Relaxed structures: InTe

In InTe, one In atom in 16 (4-fold site) was replaced by Li, V or Pd. All runs used one cell of 32 atoms, in which the atoms and the lattice relaxed.

InTe (I4/mcm), relaxed in vdW-DF3-opt1 (Quantum ESPRESSO):
{"group": "I4/mcm", "cell": {"a": 8.326, "c": 7.146}, "sites": [["In", "4a", 0, 0, 0.25], ["In", "4b", 0, 0.5, 0.25], ["Te", "8h", 0.1888, 0.3112, 0.5]]}

InTe (I4/mcm), relaxed in r2SCAN+rVV10+SOC (our DFT code):
{"group": "I4/mcm", "cell": {"a": 8.455, "c": 7.151}, "sites": [["In", "4a", 0, 0, 0.25], ["In", "4b", 0, 0.5, 0.25], ["Te", "8h", 0.1833, 0.3167, 0.5]]}

Li substituting for In (4-fold site) in InTe (I4/mcm), 1 in 16, relaxed in r2SCAN (our DFT code):
{"group": "I-4m2", "cell": {"a": 11.877, "c": 14.454}, "sites": [["In", "2b", 0, 0, 0.5], ["In", "2c", 0, 0.5, 0.25], ["In", "2d", 0, 0.5, 0.75], ["In", "4e", 0, 0, 0.2439], ["In", "4f", 0, 0.5, 0.5002], ["In", "8g", 0.2287, 0.2287, 0], ["In", "8h", 0.2363, 0.2637, 0.25], ["Li", "2a", 0, 0, 0], ["Te", "8i", 0, 0.1816, 0.6281], ["Te", "8i", 0, 0.187, 0.124], ["Te", "8i", 0, 0.3161, 0.875], ["Te", "8i", 0, 0.3163, 0.3757]]}

Li substituting for In (4-fold site) in InTe (I4/mcm), 1 in 16, relaxed in PBEsol (our DFT code):
{"group": "I-4m2", "cell": {"a": 11.501, "c": 14.188}, "sites": [["In", "2b", 0, 0, 0.5], ["In", "2c", 0, 0.5, 0.25], ["In", "2d", 0, 0.5, 0.75], ["In", "4e", 0, 0, 0.2418], ["In", "4f", 0, 0.5, 0.5013], ["In", "8g", 0.2392, 0.2392, 0], ["In", "8h", 0.2413, 0.2587, 0.25], ["Li", "2a", 0, 0, 0], ["Te", "8i", 0, 0.1897, 0.6277], ["Te", "8i", 0, 0.1947, 0.1231], ["Te", "8i", 0, 0.3071, 0.8741], ["Te", "8i", 0, 0.3082, 0.3768]]}

Li substituting for In (4-fold site) in InTe (I4/mcm), 1 in 16, relaxed in HSE06 (VASP):
{"group": "I-4m2", "cell": {"a": 11.713, "c": 14.356}, "sites": [["In", "2b", 0, 0, 0.5], ["In", "2c", 0, 0.5, 0.25], ["In", "2d", 0, 0.5, 0.75], ["In", "4e", 0, 0, 0.2428], ["In", "4f", 0, 0.5, 0.5008], ["In", "8g", 0.235, 0.235, 0], ["In", "8h", 0.2395, 0.2605, 0.25], ["Li", "2a", 0, 0, 0], ["Te", "8i", 0, 0.184, 0.6277], ["Te", "8i", 0, 0.1893, 0.1237], ["Te", "8i", 0, 0.3134, 0.8745], ["Te", "8i", 0, 0.314, 0.3763]]}

V substituting for In (4-fold site) in InTe (I4/mcm), 1 in 16, spin-polarized, relaxed in r2SCAN (our DFT code):
{"group": "I-4m2", "cell": {"a": 12.12, "c": 14.337}, "sites": [["In", "2b", 0, 0, 0.5], ["In", "2c", 0, 0.5, 0.25], ["In", "2d", 0, 0.5, 0.75], ["In", "4e", 0, 0, 0.2464], ["In", "4f", 0, 0.5, 0.0002], ["In", "8g", 0.2476, 0.2476, 0], ["In", "8h", 0.2485, 0.2515, 0.25], ["Te", "8i", 0, 0.174, 0.1152], ["Te", "8i", 0, 0.1794, 0.6271], ["Te", "8i", 0, 0.3191, 0.375], ["Te", "8i", 0, 0.3193, 0.8745], ["V", "2a", 0, 0, 0]]}

V substituting for In (4-fold site) in InTe (I4/mcm), 1 in 16, spin-polarized, relaxed in PBEsol (our DFT code):
{"group": "I-4m2", "cell": {"a": 11.694, "c": 14.07}, "sites": [["In", "2b", 0, 0, 0.5], ["In", "2c", 0, 0.5, 0.25], ["In", "2d", 0, 0.5, 0.75], ["In", "4e", 0, 0, 0.246], ["In", "4f", 0, 0.5, 0.5001], ["In", "8g", 0.2493, 0.2493, 0.5], ["In", "8h", 0.2478, 0.2522, 0.25], ["Te", "8i", 0, 0.1807, 0.1129], ["Te", "8i", 0, 0.1885, 0.6265], ["Te", "8i", 0, 0.3097, 0.3757], ["Te", "8i", 0, 0.3099, 0.8745], ["V", "2a", 0, 0, 0]]}

V substituting for In (4-fold site) in InTe (I4/mcm), 1 in 16, spin-polarized, relaxed in HISS (our DFT code) (doubtful: the run may have ended in a false, metastable or unconverged electronic or spin state):
{"group": "I-4m2", "cell": {"a": 11.934, "c": 14.34}, "sites": [["In", "2b", 0, 0, 0.5], ["In", "2c", 0, 0.5, 0.25], ["In", "2d", 0, 0.5, 0.75], ["In", "4e", 0, 0, 0.2475], ["In", "4f", 0, 0.5, 0.5004], ["In", "8g", 0.2459, 0.2459, 0], ["In", "8h", 0.2454, 0.2546, 0.25], ["Te", "8i", 0, 0.1786, 0.1218], ["Te", "8i", 0, 0.1798, 0.6263], ["Te", "8i", 0, 0.319, 0.875], ["Te", "8i", 0, 0.3194, 0.3755], ["V", "2a", 0, 0, 0]]}

Pd substituting for In (4-fold site) in InTe (I4/mcm), 1 in 16, relaxed in r2SCAN (our DFT code):
{"group": "I-4m2", "cell": {"a": 11.893, "c": 14.515}, "sites": [["In", "2b", 0, 0, 0.5], ["In", "2c", 0, 0.5, 0.25], ["In", "2d", 0, 0.5, 0.75], ["In", "4e", 0, 0, 0.2549], ["In", "4f", 0, 0.5, 0.5003], ["In", "8g", 0.2317, 0.2317, 0], ["In", "8h", 0.2393, 0.2607, 0.25], ["Pd", "2a", 0, 0, 0], ["Te", "8i", 0, 0.1714, 0.1221], ["Te", "8i", 0, 0.1846, 0.6236], ["Te", "8i", 0, 0.3163, 0.8749], ["Te", "8i", 0, 0.317, 0.3743]]}

Pd substituting for In (4-fold site) in InTe (I4/mcm), 1 in 16, relaxed in PBEsol (our DFT code):
{"group": "I-4m2", "cell": {"a": 11.493, "c": 14.176}, "sites": [["In", "2b", 0, 0, 0.5], ["In", "2c", 0, 0.5, 0.25], ["In", "2d", 0, 0.5, 0.75], ["In", "4e", 0, 0, 0.2501], ["In", "4f", 0, 0.5, 0.5009], ["In", "8g", 0.2408, 0.2408, 0], ["In", "8h", 0.2423, 0.2577, 0.25], ["Pd", "2a", 0, 0, 0], ["Te", "8i", 0, 0.1812, 0.1195], ["Te", "8i", 0, 0.1928, 0.6243], ["Te", "8i", 0, 0.3065, 0.8743], ["Te", "8i", 0, 0.3075, 0.3746]]}

Pd substituting for In (4-fold site) in InTe (I4/mcm), 1 in 16, relaxed in vdW-DF3-opt1 (Quantum ESPRESSO):
{"group": "I-4m2", "cell": {"a": 11.601, "c": 14.296}, "sites": [["In", "2b", 0, 0, 0.5], ["In", "2c", 0, 0.5, 0.25], ["In", "2d", 0, 0.5, 0.75], ["In", "4e", 0, 0, 0.2512], ["In", "4f", 0, 0.5, 0.5009], ["In", "8g", 0.2406, 0.2406, 0], ["In", "8h", 0.2428, 0.2572, 0.25], ["Pd", "2a", 0, 0, 0], ["Te", "8i", 0, 0.1804, 0.121], ["Te", "8i", 0, 0.1919, 0.624], ["Te", "8i", 0, 0.3078, 0.8743], ["Te", "8i", 0, 0.3088, 0.3747]]}

Pd substituting for In (4-fold site) in InTe (I4/mcm), 1 in 16, relaxed in r2SCAN+rVV10+SOC (our DFT code):
{"group": "I-4m2", "cell": {"a": 11.703, "c": 14.397}, "sites": [["In", "2b", 0, 0, 0.5], ["In", "2c", 0, 0.5, 0.25], ["In", "2d", 0, 0.5, 0.75], ["In", "4e", 0, 0, 0.2523], ["In", "4f", 0, 0.5, 0.5006], ["In", "8g", 0.234, 0.234, 0], ["In", "8h", 0.2405, 0.2595, 0.25], ["Pd", "2a", 0, 0, 0], ["Te", "8i", 0, 0.1764, 0.1213], ["Te", "8i", 0, 0.1874, 0.6243], ["Te", "8i", 0, 0.3125, 0.8745], ["Te", "8i", 0, 0.3134, 0.3747]]}
